Relaxed structures: MnGa2O4

Films of MnGa2O4 with (010) faces were cut to different thicknesses. Each has the bulk's composition, and bare surfaces. Indices refer to the conventional cell of the ordered crystal (C2/m). The in-plane lattice was held at the bulk's, and all atoms relaxed.

MnGa2O4 (C2/m), spin-polarized, not the ground state, relaxed in PBEsol:
{"group": "C2/m", "cell": {"a": 11.115, "b": 2.994, "c": 5.011, "beta": 115.84}, "sites": [["Ga", "4i", 0.2181, 0.5, 0.7129], ["Mn", "2a", 0, 0, 0], ["O", "4i", 0.1402, 0, 0.4533], ["O", "4i", 0.1462, 0.5, 0.9949]]}

MnGa2O4 (C2/m), spin-polarized, not the ground state, relaxed in r2SCAN:
{"group": "C2/m", "cell": {"a": 11.139, "b": 2.993, "c": 5.0, "beta": 115.4}, "sites": [["Ga", "4i", 0.2186, 0.5, 0.7133], ["Mn", "2a", 0, 0, 0], ["O", "4i", 0.1418, 0, 0.4569], ["O", "4i", 0.1471, 0.5, 0.9954]]}

The (010) surface of MnGa2O4 (C2/m), 4.5 Å film, spin-polarized, not the ground state, relaxed in HSE06:
21
Lattice="10.0976 -0.0379 0 -0.104 4.9899 0 0 0 15.9941" pbc="T T F"
O 6.607 1.371 6.381
O 3.386 3.581 6.381
O 1.54 0.626 6.591
Mn 4.997 2.476 6.569
O 8.454 4.326 6.591
Ga 2.177 2.26 6.656
Ga 7.816 2.692 6.656
Mn 0 0 7.997
Ga 7.332 0.212 7.997
O 3.74 1.388 7.997
O 8.691 1.695 7.997
O 1.303 3.257 7.997
O 6.253 3.564 7.997
Ga 2.661 4.74 7.997
Ga 2.177 2.26 9.338
Ga 7.816 2.692 9.338
O 1.54 0.626 9.404
Mn 4.997 2.476 9.426
O 8.454 4.326 9.404
O 6.607 1.371 9.613
O 3.386 3.581 9.613

The (010) surface of MnGa2O4 (C2/m), 4.5 Å film, spin-polarized, not the ground state, relaxed in PBEsol:
21
Lattice="10.0054 0.0003 0 -0.0841 5.0106 0 0 0 15.9941" pbc="T T F"
O 6.542 1.425 6.388
O 3.379 3.586 6.388
O 1.472 0.592 6.612
Mn 4.961 2.505 6.574
O 8.449 4.419 6.612
Ga 2.165 2.227 6.657
Ga 7.756 2.784 6.657
Mn 0 0 7.997
Ga 7.257 0.293 7.997
O 3.714 1.382 7.997
O 8.646 1.762 7.997
O 1.276 3.249 7.997
O 6.207 3.629 7.997
Ga 2.664 4.718 7.997
Ga 2.165 2.227 9.337
Ga 7.756 2.784 9.337
O 1.472 0.592 9.383
Mn 4.961 2.505 9.42
O 8.449 4.419 9.383
O 6.542 1.425 9.606
O 3.379 3.586 9.606

The (010) surface of MnGa2O4 (C2/m), 4.5 Å film, spin-polarized, not the ground state, relaxed in r2SCAN:
21
Lattice="10.0651 -0.0264 0 -0.098 4.9987 0 0 0 15.9941" pbc="T T F"
O 6.578 1.375 6.398
O 3.389 3.598 6.398
O 1.524 0.63 6.596
Mn 4.984 2.486 6.565
O 8.443 4.342 6.596
Ga 2.173 2.265 6.655
Ga 7.794 2.707 6.655
Mn 0 0 7.997
Ga 7.297 0.224 7.997
O 3.743 1.393 7.997
O 8.675 1.704 7.997
O 1.292 3.269 7.997
O 6.225 3.58 7.997
Ga 2.67 4.748 7.997
Ga 2.173 2.265 9.34
Ga 7.794 2.707 9.34
O 1.524 0.63 9.398
Mn 4.984 2.486 9.429
O 8.443 4.342 9.398
O 6.578 1.375 9.596
O 3.389 3.598 9.596

The (010) surface of MnGa2O4 (C2/m), 6.0 Å film, spin-polarized, not the ground state, relaxed in HSE06:
28
Lattice="10.0976 -0.0379 0 -0.104 4.9899 0 0 0 17.4911" pbc="T T F"
O 6.694 1.413 6.173
O 3.299 3.539 6.173
Mn 4.997 2.476 6.323
O 1.501 0.638 6.734
O 8.493 4.314 6.734
Ga 2.215 2.246 6.954
Ga 7.778 2.706 6.954
Ga 7.098 0.22 7.569
Ga 2.896 4.732 7.569
O 3.832 1.424 7.701
O 6.162 3.528 7.701
Mn 0 0 8.017
O 8.604 1.597 8.187
O 1.389 3.355 8.187
O 6.49 0.841 9.304
O 3.504 4.111 9.304
Mn 4.997 2.476 9.474
O 1.165 1.052 9.79
O 8.829 3.9 9.79
Ga 7.997 2.218 9.922
Ga 1.997 2.734 9.922
Ga 2.781 0.23 10.537
Ga 7.212 4.722 10.537
O 3.496 1.838 10.757
O 6.498 3.114 10.757
Mn 0 0 11.168
O 8.4 1.025 11.318
O 1.594 3.927 11.318

The (010) surface of MnGa2O4 (C2/m), 6.0 Å film, spin-polarized, not the ground state, relaxed in PBEsol:
28
Lattice="10.0054 0.0003 0 -0.0841 5.0106 0 0 0 17.4911" pbc="T T F"
O 6.613 1.455 6.176
O 3.308 3.556 6.176
Mn 4.961 2.505 6.348
O 1.481 0.643 6.73
O 8.44 4.368 6.73
Ga 2.203 2.26 6.962
Ga 7.718 2.751 6.962
Ga 7.013 0.25 7.577
Ga 2.909 4.761 7.577
O 3.829 1.446 7.732
O 6.092 3.565 7.732
Mn 0 0 8.003
O 8.559 1.614 8.177
O 1.363 3.397 8.177
O 6.407 0.892 9.314
O 3.514 4.119 9.314
Mn 4.961 2.505 9.488
O 1.131 1.059 9.759
O 8.79 3.952 9.759
Ga 7.953 2.256 9.914
Ga 1.968 2.755 9.914
Ga 2.757 0.246 10.529
Ga 7.164 4.765 10.529
O 3.479 1.863 10.761
O 6.442 3.148 10.761
Mn 0 0 11.144
O 8.353 1.051 11.316
O 1.569 3.96 11.316

The (010) surface of MnGa2O4 (C2/m), 6.0 Å film, spin-polarized, not the ground state, relaxed in r2SCAN:
28
Lattice="10.0651 -0.0264 0 -0.098 4.9987 0 0 0 17.4911" pbc="T T F"
O 6.662 1.424 6.178
O 3.305 3.549 6.178
Mn 4.984 2.486 6.31
O 1.498 0.639 6.741
O 8.469 4.334 6.741
Ga 2.213 2.252 6.956
Ga 7.754 2.72 6.956
Ga 7.06 0.226 7.575
Ga 2.907 4.746 7.575
O 3.839 1.434 7.709
O 6.128 3.538 7.709
Mn 0 0 8.028
O 8.588 1.608 8.184
O 1.379 3.365 8.184
O 6.461 0.852 9.307
O 3.507 4.12 9.307
Mn 4.984 2.486 9.464
O 1.144 1.052 9.782
O 8.823 3.92 9.782
Ga 7.989 2.234 9.916
Ga 1.979 2.738 9.916
Ga 2.77 0.234 10.535
Ga 7.197 4.738 10.535
O 3.485 1.847 10.75
O 6.482 3.125 10.75
Mn 0 0 11.181
O 8.387 1.036 11.313
O 1.58 3.936 11.313

The (010) surface of MnGa2O4 (C2/m), 7.5 Å film, spin-polarized, not the ground state, relaxed in HSE06:
35
Lattice="10.0976 -0.0379 0 -0.104 4.9899 0 0 0 18.9882" pbc="T T F"
O 6.588 1.312 6.343
O 3.406 3.64 6.343
Mn 4.997 2.476 6.537
O 1.553 0.661 6.579
O 8.441 4.291 6.579
Ga 2.25 2.277 6.734
Ga 7.743 2.675 6.734
Mn 0 0 7.821
Ga 7.257 0.166 7.84
Ga 2.737 4.786 7.84
O 3.718 1.466 7.904
O 6.276 3.486 7.904
O 8.706 1.637 7.956
O 1.288 3.315 7.956
O 1.471 0.71 9.494
O 6.623 1.11 9.494
Ga 1.932 2.475 9.494
Mn 4.997 2.476 9.494
Ga 8.061 2.477 9.494
O 3.37 3.842 9.494
O 8.522 4.242 9.494
O 8.706 1.637 11.032
O 1.288 3.315 11.032
Ga 7.257 0.166 11.148
O 3.718 1.466 11.084
O 6.276 3.486 11.084
Ga 2.737 4.786 11.148
Mn 0 0 11.168
Ga 2.25 2.277 12.254
Ga 7.743 2.675 12.254
O 1.553 0.661 12.409
O 8.441 4.291 12.409
Mn 4.997 2.476 12.451
O 6.588 1.312 12.646
O 3.406 3.64 12.646

The (010) surface of MnGa2O4 (C2/m), 7.5 Å film, spin-polarized, not the ground state, relaxed in PBEsol:
35
Lattice="10.0054 0.0003 0 -0.0841 5.0106 0 0 0 18.9882" pbc="T T F"
O 6.506 1.345 6.357
O 3.415 3.666 6.357
O 1.514 0.663 6.593
Mn 4.961 2.505 6.564
O 8.408 4.348 6.593
Ga 2.239 2.286 6.731
Ga 7.683 2.725 6.731
Mn 0 0 7.837
Ga 7.188 0.201 7.856
O 3.7 1.489 7.932
O 6.221 3.522 7.932
Ga 2.733 4.81 7.856
O 8.656 1.675 7.959
O 1.265 3.336 7.959
O 1.446 0.691 9.494
O 6.541 1.149 9.494
Ga 1.934 2.467 9.494
Mn 4.961 2.505 9.494
Ga 7.988 2.544 9.494
O 3.381 3.862 9.494
O 8.476 4.319 9.494
O 8.656 1.675 11.029
O 1.265 3.336 11.029
Ga 7.188 0.201 11.132
O 3.7 1.489 11.057
O 6.221 3.522 11.057
Ga 2.733 4.81 11.132
Mn 0 0 11.152
Ga 2.239 2.286 12.257
Ga 7.683 2.725 12.257
O 1.514 0.663 12.395
Mn 4.961 2.505 12.425
O 8.408 4.348 12.395
O 6.506 1.345 12.631
O 3.415 3.666 12.631

The (010) surface of MnGa2O4 (C2/m), 7.5 Å film, spin-polarized, not the ground state, relaxed in r2SCAN:
35
Lattice="10.0651 -0.0264 0 -0.098 4.9987 0 0 0 18.9882" pbc="T T F"
O 6.554 1.317 6.359
O 3.413 3.656 6.359
Mn 4.984 2.486 6.536
O 1.542 0.664 6.588
O 8.425 4.308 6.588
Ga 2.249 2.283 6.733
Ga 7.718 2.69 6.733
Mn 0 0 7.831
Ga 7.228 0.173 7.849
Ga 2.739 4.799 7.849
O 3.716 1.475 7.916
O 6.251 3.497 7.916
O 8.689 1.649 7.956
O 1.278 3.323 7.956
O 1.459 0.707 9.494
O 6.597 1.117 9.494
Ga 1.925 2.476 9.494
Mn 4.984 2.486 9.494
Ga 8.042 2.496 9.494
O 3.37 3.855 9.494
O 8.508 4.265 9.494
O 8.689 1.649 11.033
O 1.278 3.323 11.033
Ga 7.228 0.173 11.139
O 3.716 1.475 11.072
O 6.251 3.497 11.072
Ga 2.739 4.799 11.139
Mn 0 0 11.157
Ga 2.249 2.283 12.255
Ga 7.718 2.69 12.255
O 1.542 0.664 12.4
O 8.425 4.308 12.4
Mn 4.984 2.486 12.452
O 6.554 1.317 12.629
O 3.413 3.656 12.629
